Sr2FeB2O6 (P21/c)

The starting structure is that of Sr2CuB2O6 (P21/c), with Cu replaced by Fe.

VASP relaxed the atoms and the lattice in PBE+U, with PBE PAW potentials (B, O, Fe_pv, Sr_sv), a 520 eV cutoff, Gaussian smearing of 0.05 eV, U = 5.3 eV on Fe d and 4×3×4 k-points along the computed cell's own vectors. r2SCAN was run once at that geometry, with no U, from the same starting spins. The spins are collinear and spin–orbit coupling is left out, so no moment has an orbital part. An atom's moment is the part within a sphere round it, so the atoms' moments needn't add up to the cell's. In a test, such moments on V to Ni lay typically 0.2 to 0.4 μB from measured ordered moments. In a test, a search of spin orders like the one below ended with antiparallel spins for three in four known antiferromagnets, and with parallel ones for seven in eight ferromagnets.

Computing times, on virtual CPUs of a shared server
Method | k-points | Work | Runs | Total CPU time
PBE+U (VASP) | 4×3×4 | 1 cell of 22 atoms, relaxed | 3 | 86 min
r2SCAN (VASP) | 4×3×4 | 1 cell of 22 atoms, fixed geometry | 1 | 50 min
A total includes any relaxation, mostly from another method's geometry, and further runs for band edges, spin states, other properties or references, whose cells and meshes can differ.

The PBE+U formation energy is against the pure elements, each relaxed by the same method but with no U on Fe. It includes the fitted corrections of Wang et al. (2021) that the Materials Project uses: −0.687 eV for each O and −2.256 eV for each Fe. In a test on known compounds, such values lay typically 0.05 eV per atom from measured enthalpies, and over 0.18 in one case of ten. It doesn't show whether the crystal is stable against other compounds.

Net spin moment of the 22-atom cell: PBE+U gives 8.00 μB, r2SCAN gives 8.00 μB
Formation energy: PBE+U gives −2.887 eV/atom
Volume: PBE+U gives 13.21 Å³ per atom

In PBE+U the state given has parallel spins, and a gap at the computed k-points. Its spins started with sizes of 5 μB on Fe. The crystal was first relaxed from a start with parallel spins, and one other pattern of signs was then tried at that geometry. The first state is the one given. The other had antiparallel spins that cancel, and lay within 1 meV per atom of Fe of it, above or below. So small a difference leaves the true order open. The relaxation kept the symmetry of the atoms and their starting spins. Any distortions of under 0.02 Å were then averaged out.

The crystal is monoclinic, P21/c (No. 14), with a = 5.930 Å, b = 8.910 Å, c = 6.191 Å, β = 117.3°. These and the sites are of the conventional cell, and the computed one has 22 atoms.

Element | Site | Position | Spin moment in PBE+U (μB) | Spin moment in r2SCAN (μB)
B | 4e | 0.1996, 0.2494, 0.3424 | 0.01 | 0.01
O | 4e | 0.0338, 0.8056, 0.1907 | 0.04 | 0.06
O | 4e | 0.4048, 0.3398, 0.3899 | 0.00 | 0.00
O | 4e | 0.2217, 0.0927, 0.3253 | 0.04 | 0.06
Fe | 2a | 0, 0, 0 | 3.74 | 3.64
Sr | 4e | 0.3335, 0.6071, 0.1606 | 0.00 | 0.00